HPTe3 (R-3)

This crystal was derived from HAsS3 (R-3; itself made from LiAsO3 by substitution) by replacing S by Te, then replacing As by P.

How was it computed?
VASP relaxed the cell in PBEsol, with PBE PAW potentials (H, P, Te), a 520 eV cutoff, Gaussian smearing of 0.1 eV. A copy was also relaxed with the machine-learned potential PET-OMat-S.

Computing times, on virtual CPUs of a shared server
Method | k-points | One run
PBEsol (VASP) | 6×6×6 | 2.6 min on 1 CPU
PET-OMat-S | n/a | under 1 s on 1 CPU
One run is the wall time to compute the 10-atom cell from scratch, at fixed geometry with those k-points, plus any analysis of its bands, orbitals and charges, which differs between methods.

A machine-learned potential finds that this structure, once disturbed, distorts and gains at least 157 meV per atom. The density of states is a broadened average over interpolated bands, and can be 20% or more from the value at the Fermi level itself. The formation energy's elemental references include orthorhombic P.

Where are the atoms?
The crystal is trigonal, R-3 (No. 148, hexagonal axes), with a = 6.972 Å, c = 15.332 Å. Its sites are H 6c (0, 0, 0.0772); Te 18f (0.0051, 0.3204, 0.0982); P 6c (0, 0, 0.3327).

What is known of its stability?
At 0 K, PET-OMat-S finds it unstable, with imaginary vibration at the zone centre (down to 689i cm⁻¹). In PBEsol it is unstable against its elements.

What does the calculation predict?
Formation energy (eV/atom): PBEsol gives 0.293, PET-OMat-S gives 0.344
Volume per atom (Å³): PBEsol gives 21.51, PET-OMat-S gives 22.42
Density of states at E_F (states/eV per atom): PBEsol gives 0.46

It has no band gap in PBEsol, and the states at the Fermi level are mainly Te p.